Relaxed structures: Cs2K2Mg4SbAs3

Biaxial strain was applied to Cs2K2Mg4SbAs3 in the (001) plane. Positive strain is tensile. The atoms and the rest of the lattice relaxed, so that the only stress is the imposed one.

Cs2K2Mg4SbAs3 (I4mm), relaxed in optB88-vdW (VASP):
{"group": "I4mm", "cell": {"a": 6.602, "c": 16.814}, "sites": [["As", "2a", 0, 0, 0.4034], ["As", "4b", 0, 0.5, 0.2274], ["Cs", "4b", 0, 0.5, 0.0056], ["K", "2a", 0, 0, 0.1494], ["K", "2a", 0, 0, 0.6535], ["Mg", "8c", 0.2439, 0.2439, 0.3156], ["Sb", "2a", 0, 0, 0.9126]]}

Cs2K2Mg4SbAs3 (I4mm), relaxed in mBEEF (VASP):
{"group": "I4mm", "cell": {"a": 6.586, "c": 17.276}, "sites": [["As", "2a", 0, 0, 0.3977], ["As", "4b", 0, 0.5, 0.2296], ["Cs", "4b", 0, 0.5, 0.0035], ["K", "2a", 0, 0, 0.1546], ["K", "2a", 0, 0, 0.661], ["Mg", "8c", 0.2435, 0.2435, 0.3149], ["Sb", "2a", 0, 0, 0.9082]]}

Cs2K2Mg4SbAs3 (I4mm), relaxed in PBEsol+D3(BJ) (SIESTA):
{"group": "I4mm", "cell": {"a": 6.467, "c": 16.19}, "sites": [["As", "2a", 0, 0, 0.4092], ["As", "4b", 0, 0.5, 0.2243], ["Cs", "4b", 0, 0.5, 0.0056], ["K", "2a", 0, 0, 0.1478], ["K", "2a", 0, 0, 0.6492], ["Mg", "8c", 0.2446, 0.2446, 0.316], ["Sb", "2a", 0, 0, 0.9172]]}

Cs2K2Mg4SbAs3 (I4mm), -1.5% biaxial strain in the (001) plane, relaxed in HSE06 (our DFT code):
{"group": "I4mm", "cell": {"a": 6.507, "c": 17.385}, "sites": [["As", "2a", 0, 0, 0.3996], ["As", "4b", 0, 0.5, 0.2282], ["Cs", "4b", 0, 0.5, 0.0032], ["K", "2a", 0, 0, 0.155], ["K", "2a", 0, 0, 0.6607], ["Mg", "8c", 0.2441, 0.2441, 0.315], ["Sb", "2a", 0, 0, 0.9092]]}

Cs2K2Mg4SbAs3 (I4mm), -1.5% biaxial strain in the (001) plane, relaxed in PBEsol (our DFT code):
{"group": "I4mm", "cell": {"a": 6.468, "c": 16.993}, "sites": [["As", "2a", 0, 0, 0.4034], ["As", "4b", 0, 0.5, 0.2265], ["Cs", "4b", 0, 0.5, 0.0039], ["K", "2a", 0, 0, 0.152], ["K", "2a", 0, 0, 0.657], ["Mg", "8c", 0.2443, 0.2443, 0.3154], ["Sb", "2a", 0, 0, 0.9125]]}

Cs2K2Mg4SbAs3 (I4mm), -1.5% biaxial strain in the (001) plane, relaxed in r2SCAN (our DFT code):
{"group": "I4mm", "cell": {"a": 6.506, "c": 17.296}, "sites": [["As", "2a", 0, 0, 0.3995], ["As", "4b", 0, 0.5, 0.2283], ["Cs", "4b", 0, 0.5, 0.0051], ["K", "2a", 0, 0, 0.1535], ["K", "2a", 0, 0, 0.6588], ["Mg", "8c", 0.2441, 0.2441, 0.3149], ["Sb", "2a", 0, 0, 0.9094]]}

Cs2K2Mg4SbAs3 (I4mm), -1.5% biaxial strain in the (001) plane, relaxed in optB88-vdW (VASP):
{"group": "I4mm", "cell": {"a": 6.503, "c": 17.069}, "sites": [["As", "2a", 0, 0, 0.4033], ["As", "4b", 0, 0.5, 0.2265], ["Cs", "4b", 0, 0.5, 0.0064], ["K", "2a", 0, 0, 0.1502], ["K", "2a", 0, 0, 0.6542], ["Mg", "8c", 0.2442, 0.2442, 0.3154], ["Sb", "2a", 0, 0, 0.9124]]}

Cs2K2Mg4SbAs3 (I4mm), -1.5% biaxial strain in the (001) plane, relaxed in mBEEF (VASP):
{"group": "I4mm", "cell": {"a": 6.487, "c": 17.566}, "sites": [["As", "2a", 0, 0, 0.3976], ["As", "4b", 0, 0.5, 0.2291], ["Cs", "4b", 0, 0.5, 0.0038], ["K", "2a", 0, 0, 0.1558], ["K", "2a", 0, 0, 0.6615], ["Mg", "8c", 0.2438, 0.2438, 0.3147], ["Sb", "2a", 0, 0, 0.9079]]}

Cs2K2Mg4SbAs3 (I4mm), -1.5% biaxial strain in the (001) plane, relaxed in PBEsol+D3(BJ) (SIESTA):
{"group": "I4mm", "cell": {"a": 6.37, "c": 16.411}, "sites": [["As", "2a", 0, 0, 0.4093], ["As", "4b", 0, 0.5, 0.2234], ["Cs", "4b", 0, 0.5, 0.0067], ["K", "2a", 0, 0, 0.1478], ["K", "2a", 0, 0, 0.6495], ["Mg", "8c", 0.2448, 0.2448, 0.3158], ["Sb", "2a", 0, 0, 0.9172]]}

Cs2K2Mg4SbAs3 (I4mm), -0.75% biaxial strain in the (001) plane, relaxed in HSE06 (our DFT code):
{"group": "I4mm", "cell": {"a": 6.557, "c": 17.238}, "sites": [["As", "2a", 0, 0, 0.3997], ["As", "4b", 0, 0.5, 0.2285], ["Cs", "4b", 0, 0.5, 0.003], ["K", "2a", 0, 0, 0.1543], ["K", "2a", 0, 0, 0.6603], ["Mg", "8c", 0.2439, 0.2439, 0.3151], ["Sb", "2a", 0, 0, 0.9095]]}

Cs2K2Mg4SbAs3 (I4mm), -0.75% biaxial strain in the (001) plane, relaxed in PBEsol (our DFT code):
{"group": "I4mm", "cell": {"a": 6.517, "c": 16.849}, "sites": [["As", "2a", 0, 0, 0.4035], ["As", "4b", 0, 0.5, 0.2269], ["Cs", "4b", 0, 0.5, 0.0035], ["K", "2a", 0, 0, 0.1515], ["K", "2a", 0, 0, 0.6565], ["Mg", "8c", 0.2441, 0.2441, 0.3156], ["Sb", "2a", 0, 0, 0.9127]]}

Cs2K2Mg4SbAs3 (I4mm), -0.75% biaxial strain in the (001) plane, relaxed in r2SCAN (our DFT code):
{"group": "I4mm", "cell": {"a": 6.555, "c": 17.158}, "sites": [["As", "2a", 0, 0, 0.3995], ["As", "4b", 0, 0.5, 0.2286], ["Cs", "4b", 0, 0.5, 0.0048], ["K", "2a", 0, 0, 0.1529], ["K", "2a", 0, 0, 0.6585], ["Mg", "8c", 0.244, 0.244, 0.315], ["Sb", "2a", 0, 0, 0.9095]]}

Cs2K2Mg4SbAs3 (I4mm), -0.75% biaxial strain in the (001) plane, relaxed in optB88-vdW (VASP):
{"group": "I4mm", "cell": {"a": 6.553, "c": 16.94}, "sites": [["As", "2a", 0, 0, 0.4033], ["As", "4b", 0, 0.5, 0.2269], ["Cs", "4b", 0, 0.5, 0.006], ["K", "2a", 0, 0, 0.1498], ["K", "2a", 0, 0, 0.6539], ["Mg", "8c", 0.2441, 0.2441, 0.3155], ["Sb", "2a", 0, 0, 0.9125]]}

Cs2K2Mg4SbAs3 (I4mm), -0.75% biaxial strain in the (001) plane, relaxed in mBEEF (VASP):
{"group": "I4mm", "cell": {"a": 6.536, "c": 17.419}, "sites": [["As", "2a", 0, 0, 0.3976], ["As", "4b", 0, 0.5, 0.2294], ["Cs", "4b", 0, 0.5, 0.0036], ["K", "2a", 0, 0, 0.1552], ["K", "2a", 0, 0, 0.6613], ["Mg", "8c", 0.2436, 0.2436, 0.3148], ["Sb", "2a", 0, 0, 0.908]]}

Cs2K2Mg4SbAs3 (I4mm), -0.75% biaxial strain in the (001) plane, relaxed in PBEsol+D3(BJ) (SIESTA):
{"group": "I4mm", "cell": {"a": 6.419, "c": 16.299}, "sites": [["As", "2a", 0, 0, 0.4093], ["As", "4b", 0, 0.5, 0.2239], ["Cs", "4b", 0, 0.5, 0.0061], ["K", "2a", 0, 0, 0.1478], ["K", "2a", 0, 0, 0.6494], ["Mg", "8c", 0.2447, 0.2447, 0.3159], ["Sb", "2a", 0, 0, 0.9172]]}

Cs2K2Mg4SbAs3 (I4mm), +0.75% biaxial strain in the (001) plane, relaxed in HSE06 (our DFT code):
{"group": "I4mm", "cell": {"a": 6.656, "c": 16.955}, "sites": [["As", "2a", 0, 0, 0.3997], ["As", "4b", 0, 0.5, 0.2294], ["Cs", "4b", 0, 0.5, 0.0025], ["K", "2a", 0, 0, 0.1531], ["K", "2a", 0, 0, 0.6595], ["Mg", "8c", 0.2436, 0.2436, 0.3154], ["Sb", "2a", 0, 0, 0.9098]]}

Cs2K2Mg4SbAs3 (I4mm), +0.75% biaxial strain in the (001) plane, relaxed in PBEsol (our DFT code):
{"group": "I4mm", "cell": {"a": 6.616, "c": 16.59}, "sites": [["As", "2a", 0, 0, 0.4035], ["As", "4b", 0, 0.5, 0.2279], ["Cs", "4b", 0, 0.5, 0.0028], ["K", "2a", 0, 0, 0.1506], ["K", "2a", 0, 0, 0.6559], ["Mg", "8c", 0.2438, 0.2438, 0.3158], ["Sb", "2a", 0, 0, 0.9128]]}

Cs2K2Mg4SbAs3 (I4mm), +0.75% biaxial strain in the (001) plane, relaxed in r2SCAN (our DFT code):
{"group": "I4mm", "cell": {"a": 6.654, "c": 16.892}, "sites": [["As", "2a", 0, 0, 0.3995], ["As", "4b", 0, 0.5, 0.2295], ["Cs", "4b", 0, 0.5, 0.0041], ["K", "2a", 0, 0, 0.1519], ["K", "2a", 0, 0, 0.6578], ["Mg", "8c", 0.2437, 0.2437, 0.3153], ["Sb", "2a", 0, 0, 0.9097]]}

Cs2K2Mg4SbAs3 (I4mm), +0.75% biaxial strain in the (001) plane, relaxed in optB88-vdW (VASP):
{"group": "I4mm", "cell": {"a": 6.652, "c": 16.69}, "sites": [["As", "2a", 0, 0, 0.4034], ["As", "4b", 0, 0.5, 0.2279], ["Cs", "4b", 0, 0.5, 0.0052], ["K", "2a", 0, 0, 0.1491], ["K", "2a", 0, 0, 0.6531], ["Mg", "8c", 0.2438, 0.2438, 0.3157], ["Sb", "2a", 0, 0, 0.9127]]}

Cs2K2Mg4SbAs3 (I4mm), +0.75% biaxial strain in the (001) plane, relaxed in mBEEF (VASP):
{"group": "I4mm", "cell": {"a": 6.635, "c": 17.137}, "sites": [["As", "2a", 0, 0, 0.3977], ["As", "4b", 0, 0.5, 0.23], ["Cs", "4b", 0, 0.5, 0.0032], ["K", "2a", 0, 0, 0.154], ["K", "2a", 0, 0, 0.6607], ["Mg", "8c", 0.2433, 0.2433, 0.315], ["Sb", "2a", 0, 0, 0.9083]]}

Cs2K2Mg4SbAs3 (I4mm), +0.75% biaxial strain in the (001) plane, relaxed in PBEsol+D3(BJ) (SIESTA):
{"group": "I4mm", "cell": {"a": 6.516, "c": 16.083}, "sites": [["As", "2a", 0, 0, 0.4091], ["As", "4b", 0, 0.5, 0.2249], ["Cs", "4b", 0, 0.5, 0.005], ["K", "2a", 0, 0, 0.1478], ["K", "2a", 0, 0, 0.649], ["Mg", "8c", 0.2445, 0.2445, 0.3161], ["Sb", "2a", 0, 0, 0.9172]]}

Cs2K2Mg4SbAs3 (I4mm), +1.5% biaxial strain in the (001) plane, relaxed in HSE06 (our DFT code):
{"group": "I4mm", "cell": {"a": 6.705, "c": 16.816}, "sites": [["As", "2a", 0, 0, 0.3997], ["As", "4b", 0, 0.5, 0.2298], ["Cs", "4b", 0, 0.5, 0.0023], ["K", "2a", 0, 0, 0.1524], ["K", "2a", 0, 0, 0.659], ["Mg", "8c", 0.2435, 0.2435, 0.3155], ["Sb", "2a", 0, 0, 0.9099]]}

Cs2K2Mg4SbAs3 (I4mm), +1.5% biaxial strain in the (001) plane, relaxed in PBEsol (our DFT code):
{"group": "I4mm", "cell": {"a": 6.665, "c": 16.463}, "sites": [["As", "2a", 0, 0, 0.4034], ["As", "4b", 0, 0.5, 0.2284], ["Cs", "4b", 0, 0.5, 0.0024], ["K", "2a", 0, 0, 0.1502], ["K", "2a", 0, 0, 0.6554], ["Mg", "8c", 0.2437, 0.2437, 0.3159], ["Sb", "2a", 0, 0, 0.9129]]}

Cs2K2Mg4SbAs3 (I4mm), +1.5% biaxial strain in the (001) plane, relaxed in r2SCAN (our DFT code):
{"group": "I4mm", "cell": {"a": 6.704, "c": 16.76}, "sites": [["As", "2a", 0, 0, 0.3994], ["As", "4b", 0, 0.5, 0.23], ["Cs", "4b", 0, 0.5, 0.0038], ["K", "2a", 0, 0, 0.1514], ["K", "2a", 0, 0, 0.6574], ["Mg", "8c", 0.2435, 0.2435, 0.3154], ["Sb", "2a", 0, 0, 0.9098]]}

Cs2K2Mg4SbAs3 (I4mm), +1.5% biaxial strain in the (001) plane, relaxed in optB88-vdW (VASP):
{"group": "I4mm", "cell": {"a": 6.701, "c": 16.569}, "sites": [["As", "2a", 0, 0, 0.4034], ["As", "4b", 0, 0.5, 0.2284], ["Cs", "4b", 0, 0.5, 0.0047], ["K", "2a", 0, 0, 0.1488], ["K", "2a", 0, 0, 0.6527], ["Mg", "8c", 0.2437, 0.2437, 0.3159], ["Sb", "2a", 0, 0, 0.9127]]}

Cs2K2Mg4SbAs3 (I4mm), +1.5% biaxial strain in the (001) plane, relaxed in mBEEF (VASP):
{"group": "I4mm", "cell": {"a": 6.685, "c": 16.999}, "sites": [["As", "2a", 0, 0, 0.3977], ["As", "4b", 0, 0.5, 0.2304], ["Cs", "4b", 0, 0.5, 0.003], ["K", "2a", 0, 0, 0.1534], ["K", "2a", 0, 0, 0.6603], ["Mg", "8c", 0.2431, 0.2431, 0.3152], ["Sb", "2a", 0, 0, 0.9085]]}

Cs2K2Mg4SbAs3 (I4mm), +1.5% biaxial strain in the (001) plane, relaxed in PBEsol+D3(BJ) (SIESTA):
{"group": "I4mm", "cell": {"a": 6.564, "c": 15.979}, "sites": [["As", "2a", 0, 0, 0.409], ["As", "4b", 0, 0.5, 0.2254], ["Cs", "4b", 0, 0.5, 0.0044], ["K", "2a", 0, 0, 0.1478], ["K", "2a", 0, 0, 0.6488], ["Mg", "8c", 0.2444, 0.2444, 0.3162], ["Sb", "2a", 0, 0, 0.9171]]}

Cs2K2Mg4SbAs3 (I4mm), +1.5% biaxial strain in the (001) plane, other dimensions held, relaxed in HSE06 (our DFT code):
{"group": "I4mm", "cell": {"a": 6.705, "c": 17.097}, "sites": [["As", "2a", 0, 0, 0.3981], ["As", "4b", 0, 0.5, 0.2303], ["Cs", "4b", 0, 0.5, 0.0012], ["K", "2a", 0, 0, 0.1548], ["K", "2a", 0, 0, 0.6618], ["Mg", "8c", 0.2434, 0.2434, 0.3153], ["Sb", "2a", 0, 0, 0.9085]]}

Cs2K2Mg4SbAs3 (I4mm), +1.5% biaxial strain in the (001) plane, other dimensions held, relaxed in PBEsol (our DFT code):
{"group": "I4mm", "cell": {"a": 6.665, "c": 16.72}, "sites": [["As", "2a", 0, 0, 0.4019], ["As", "4b", 0, 0.5, 0.2288], ["Cs", "4b", 0, 0.5, 0.0016], ["K", "2a", 0, 0, 0.152], ["K", "2a", 0, 0, 0.6581], ["Mg", "8c", 0.2437, 0.2437, 0.3157], ["Sb", "2a", 0, 0, 0.9117]]}

Cs2K2Mg4SbAs3 (I4mm), +1.5% biaxial strain in the (001) plane, other dimensions held, relaxed in r2SCAN (our DFT code):
{"group": "I4mm", "cell": {"a": 6.704, "c": 17.024}, "sites": [["As", "2a", 0, 0, 0.3979], ["As", "4b", 0, 0.5, 0.2303], ["Cs", "4b", 0, 0.5, 0.0029], ["K", "2a", 0, 0, 0.1535], ["K", "2a", 0, 0, 0.6601], ["Mg", "8c", 0.2435, 0.2435, 0.3152], ["Sb", "2a", 0, 0, 0.9085]]}

Cs2K2Mg4SbAs3 (I4mm), +1.5% biaxial strain in the (001) plane, other dimensions held, relaxed in optB88-vdW (VASP):
{"group": "I4mm", "cell": {"a": 6.701, "c": 16.813}, "sites": [["As", "2a", 0, 0, 0.402], ["As", "4b", 0, 0.5, 0.2286], ["Cs", "4b", 0, 0.5, 0.0043], ["K", "2a", 0, 0, 0.1502], ["K", "2a", 0, 0, 0.6552], ["Mg", "8c", 0.2436, 0.2436, 0.3157], ["Sb", "2a", 0, 0, 0.9117]]}

Cs2K2Mg4SbAs3 (I4mm), +1.5% biaxial strain in the (001) plane, other dimensions held, relaxed in mBEEF (VASP):
{"group": "I4mm", "cell": {"a": 6.685, "c": 17.277}, "sites": [["As", "2a", 0, 0, 0.3961], ["As", "4b", 0, 0.5, 0.2308], ["Cs", "4b", 0, 0.5, 0.002], ["K", "2a", 0, 0, 0.1557], ["K", "2a", 0, 0, 0.6631], ["Mg", "8c", 0.2431, 0.2431, 0.3149], ["Sb", "2a", 0, 0, 0.9071]]}

Cs2K2Mg4SbAs3 (I4mm), +1.5% biaxial strain in the (001) plane, other dimensions held, relaxed in PBEsol+D3(BJ) (SIESTA):
{"group": "I4mm", "cell": {"a": 6.564, "c": 16.187}, "sites": [["As", "2a", 0, 0, 0.408], ["As", "4b", 0, 0.5, 0.2255], ["Cs", "4b", 0, 0.5, 0.0043], ["K", "2a", 0, 0, 0.1486], ["K", "2a", 0, 0, 0.6507], ["Mg", "8c", 0.2444, 0.2444, 0.3161], ["Sb", "2a", 0, 0, 0.9163]]}
